Relaxed structures: LiZrPtGa

One point defect at a time was put into LiZrPtGa: Zr vacancy; Ga-on-Zr antisite. The perfect cell has 32 atoms. Its lattice was held, and the atoms relaxed.

LiZrPtGa (F-43m), relaxed in OFR2 (VASP):
{"group": "F-43m", "cell": {"a": 6.277}, "sites": [["Ga", "4c", 0.25, 0.25, 0.25], ["Li", "4a", 0, 0, 0], ["Pt", "4b", 0, 0, 0.5], ["Zr", "4d", 0.25, 0.25, 0.75]]}

A neutral Zr vacancy in LiZrPtGa (F-43m), 32-atom cell, relaxed in r2SCAN (our DFT code):
{"group": "F-43m", "cell": {"a": 12.619}, "sites": [["Ga", "4a", 0, 0, 0], ["Ga", "4b", 0, 0, 0.5], ["Ga", "24g", 0.0033, 0.25, 0.25], ["Li", "16e", 0.1233, 0.1233, 0.1233], ["Li", "16e", 0.1715, 0.1715, 0.6715], ["Pt", "16e", 0.1217, 0.1217, 0.8783], ["Pt", "16e", 0.1259, 0.1259, 0.3741], ["Zr", "4c", 0.25, 0.25, 0.25], ["Zr", "24f", 0, 0, 0.2583]]}

A neutral Zr vacancy in LiZrPtGa (F-43m), 32-atom cell, relaxed in PBEsol (our DFT code):
{"group": "F-43m", "cell": {"a": 12.543}, "sites": [["Ga", "4a", 0, 0, 0], ["Ga", "4b", 0, 0, 0.5], ["Ga", "24g", 0.0031, 0.25, 0.25], ["Li", "16e", 0.1233, 0.1233, 0.1233], ["Li", "16e", 0.1706, 0.1706, 0.6706], ["Pt", "16e", 0.1217, 0.1217, 0.8783], ["Pt", "16e", 0.126, 0.126, 0.374], ["Zr", "4c", 0.25, 0.25, 0.25], ["Zr", "24f", 0, 0, 0.258]]}

A neutral Ga-on-Zr antisite in LiZrPtGa (F-43m), 32-atom cell, relaxed in r2SCAN (our DFT code):
{"group": "F-43m", "cell": {"a": 12.619}, "sites": [["Ga", "4a", 0, 0, 0], ["Ga", "4b", 0, 0, 0.5], ["Ga", "4d", 0.25, 0.25, 0.75], ["Ga", "24g", 0.0025, 0.25, 0.25], ["Li", "16e", 0.1247, 0.1247, 0.1247], ["Li", "16e", 0.1367, 0.1367, 0.6367], ["Pt", "16e", 0.1253, 0.1253, 0.3747], ["Pt", "16e", 0.1269, 0.1269, 0.8731], ["Zr", "4c", 0.25, 0.25, 0.25], ["Zr", "24f", 0, 0, 0.2521]]}

A neutral Ga-on-Zr antisite in LiZrPtGa (F-43m), 32-atom cell, relaxed in PBEsol (our DFT code):
{"group": "F-43m", "cell": {"a": 12.543}, "sites": [["Ga", "4a", 0, 0, 0], ["Ga", "4b", 0, 0, 0.5], ["Ga", "4d", 0.25, 0.25, 0.75], ["Ga", "24g", 0.0026, 0.25, 0.25], ["Li", "16e", 0.1248, 0.1248, 0.1248], ["Li", "16e", 0.1358, 0.1358, 0.6358], ["Pt", "16e", 0.1253, 0.1253, 0.3747], ["Pt", "16e", 0.1268, 0.1268, 0.8732], ["Zr", "4c", 0.25, 0.25, 0.25], ["Zr", "24f", 0, 0, 0.2518]]}
